Hexagonal NaCuSe from first principles

NaCuSe was built from KCuSe (P63/mmc) by replacing K by Na.

How was it computed?
HSE06: hybrid DFT (VASP), gave the structure
r2SCAN: meta-GGA DFT (VASP), relaxed for itself
PET-OMat-S: machine-learned potential, relaxed for itself

Computing times, on virtual CPUs of a shared AMD EPYC server
Method | k-points | One run
HSE06 (VASP) | 4×4×2 | not given
r2SCAN (VASP) | 8×8×3 | not given
r2SCAN+D3(BJ) (GPAW) | 8×8×3 | 2.4 min on 2 CPUs
OFR2 (VASP) | 8×8×3 | not given
HSE12 (VASP) | 4×4×2 | not given
PET-OMat-S | n/a | under 1 s on 1 CPU
One run is the wall time to compute the 6-atom cell from scratch, at fixed geometry with those k-points, plus any analysis of its bands, orbitals and charges, which differs between methods. Semilocal runs correct the energies, forces and stresses of HSE06 (VASP) and HSE12 (VASP) for a coarse k-mesh, and a single run's time leaves them out.

The HSE06 k-mesh is coarse, which can put its gap about 0.05 eV off.

Where are the atoms?
data_NaCuSe
_symmetry_space_group_name_H-M 'P63/mmc'
_symmetry_Int_Tables_number 194
_cell_length_a 4.139
_cell_length_b 4.139
_cell_length_c 8.232
_cell_angle_alpha 90
_cell_angle_beta 90
_cell_angle_gamma 120
loop_
_atom_site_label
_atom_site_fract_x
_atom_site_fract_y
_atom_site_fract_z
Na1 0 0 0
Cu1 0.3333 0.6667 0.25
Se1 0.6667 0.3333 0.25

What does the calculation predict?
Property | Method and value
Band gap (eV) | HSE06 gives 1.14, r2SCAN gives 0.50
Formation energy (eV/atom) | HSE06 gives −0.783, r2SCAN gives −0.746, PET-OMat-S gives −0.614
Volume per atom (Å³) | HSE06 gives 20.35, r2SCAN gives 19.84, PET-OMat-S gives 20.52
Bulk modulus (GPa) | PET-OMat-S gives 38
Harmonic-mean electron mass (m_e) | r2SCAN gives 0.093
Harmonic-mean hole mass (m_e) | r2SCAN gives 0.18

In HSE06 the valence edge is mainly Cu d and Se p; the conduction edge is mainly Se s and Cu s. PBEsol in the program VASP disagrees on the band gap, giving 0.02 eV. The hybrid HSE12 in the program VASP disagrees on the band gap, giving 1.50 eV.

What is known of its stability?
At 0 K, PBEsol in the program VASP finds no imaginary vibration at the zone centre.